Relaxed structures: RuCo

The amount of Ag in RuCo was varied, by putting it in place of one Ru atom (next to 6 Co and 6 Ru) in cells of 32 and 8 atoms. In each cell the atoms and the lattice relaxed.

RuCo (R-3m), spin-polarized, relaxed in r2SCAN:
{"group": "R-3m", "cell": {"a": 2.629, "c": 50.506}, "sites": [["Co", "6c", 0, 0, 0.3138], ["Co", "6c", 0, 0, 0.4367], ["Ru", "6c", 0, 0, 0.0615], ["Ru", "6c", 0, 0, 0.188]]}

RuCo (R-3m), spin-polarized, relaxed in PBEsol:
{"group": "R-3m", "cell": {"a": 2.588, "c": 49.567}, "sites": [["Co", "6c", 0, 0, 0.3139], ["Co", "6c", 0, 0, 0.4362], ["Ru", "6c", 0, 0, 0.0614], ["Ru", "6c", 0, 0, 0.1888]]}

Ag substituting for Ru (next to 6 Co and 6 Ru) in RuCo (R-3m), 6.25% Ag, spin-polarized, relaxed in r2SCAN:
{"group": "R3m", "cell": {"a": 5.277, "c": 50.587}, "sites": [["Ag", "3a", 0, 0, 0.0614], ["Co", "3a", 0, 0, 0.3136], ["Co", "3a", 0, 0, 0.4368], ["Co", "3a", 0, 0, 0.5633], ["Co", "3a", 0, 0, 0.6859], ["Co", "9b", 0.0006, 0.5003, 0.3137], ["Co", "9b", 0.0052, 0.5026, 0.4374], ["Co", "9b", 0.1669, 0.3338, 0.8966], ["Co", "9b", 0.1691, 0.3382, 0.0188], ["Ru", "3a", 0, 0, 0.1879], ["Ru", "3a", 0, 0, 0.8124], ["Ru", "3a", 0, 0, 0.9384], ["Ru", "9b", 0.0002, 0.5001, 0.0616], ["Ru", "9b", 0.0006, 0.5003, 0.1881], ["Ru", "9b", 0.1668, 0.3336, 0.2717], ["Ru", "9b", 0.1673, 0.3347, 0.1456]]}

Ag substituting for Ru (next to 6 Co and 6 Ru) in RuCo (R-3m), 6.25% Ag, spin-polarized, relaxed in PBEsol:
{"group": "R3m", "cell": {"a": 5.192, "c": 49.681}, "sites": [["Ag", "3a", 0, 0, 0.0612], ["Co", "3a", 0, 0, 0.3133], ["Co", "3a", 0, 0, 0.4363], ["Co", "3a", 0, 0, 0.5639], ["Co", "3a", 0, 0, 0.6861], ["Co", "9b", 0.0019, 0.5009, 0.3137], ["Co", "9b", 0.013, 0.5065, 0.4372], ["Co", "9b", 0.1668, 0.3337, 0.8972], ["Co", "9b", 0.1726, 0.3452, 0.0184], ["Ru", "3a", 0, 0, 0.1888], ["Ru", "3a", 0, 0, 0.8115], ["Ru", "3a", 0, 0, 0.9384], ["Ru", "9b", 0.0002, 0.5001, 0.1889], ["Ru", "9b", 0.0005, 0.5002, 0.0615], ["Ru", "9b", 0.0009, 0.5004, 0.8116], ["Ru", "9b", 0.1669, 0.3338, 0.2716]]}

Ag substituting for Ru (next to 6 Co and 6 Ru) in RuCo (R-3m), 25% Ag, spin-polarized, relaxed in r2SCAN:
8
Lattice="-1.3213 2.2886 0 1.3213 2.2886 0 -1.3213 -0.7629 -17.1218" pbc="T T T"
Co -1.321 2.289 -16.288
Ag 0 1.526 -13.966
Co -1.321 0.763 -11.647
Ru -1.321 2.289 -9.588
Ru 0 1.526 -7.418
Co 0 3.051 -5.308
Ru -1.321 2.289 -3.201
Co 0 1.526 -1.071

Ag substituting for Ru (next to 6 Co and 6 Ru) in RuCo (R-3m), 25% Ag, spin-polarized, relaxed in PBEsol:
8
Lattice="-1.3052 2.2607 0 1.3052 2.2607 0 -1.3052 -0.7536 -16.8396" pbc="T T T"
Co -1.305 2.261 -16.031
Ag 0 1.507 -13.741
Co -1.305 0.754 -11.464
Ru -1.305 2.261 -9.449
Ru 0 1.507 -7.262
Co 0 3.014 -5.195
Ru -1.305 2.261 -3.16
Co 0 1.507 -1.056
